Relaxed structures: Nb3Ir

One point defect at a time was put into Nb3Ir: Ir vacancy; Nb-on-Ir antisite. The perfect cell has 32 atoms. Its lattice was held, and the atoms relaxed.

A neutral Nb-on-Ir antisite in Nb3Ir (Pm-3n), 32-atom cell, relaxed in r2SCAN:
{"group": "Im-3", "cell": {"a": 10.298}, "sites": [["Ir", "6b", 0, 0, 0.5], ["Ir", "8c", 0.25, 0.25, 0.25], ["Nb", "2a", 0, 0, 0], ["Nb", "24g", 0, 0.251, 0.3759], ["Nb", "24g", 0, 0.2515, 0.1264]]}

A neutral Nb-on-Ir antisite in Nb3Ir (Pm-3n), 32-atom cell, relaxed in PBEsol:
{"group": "Im-3", "cell": {"a": 10.222}, "sites": [["Ir", "6b", 0, 0, 0.5], ["Ir", "8c", 0.25, 0.25, 0.25], ["Nb", "2a", 0, 0, 0], ["Nb", "24g", 0, 0.251, 0.3757], ["Nb", "24g", 0, 0.2519, 0.1261]]}
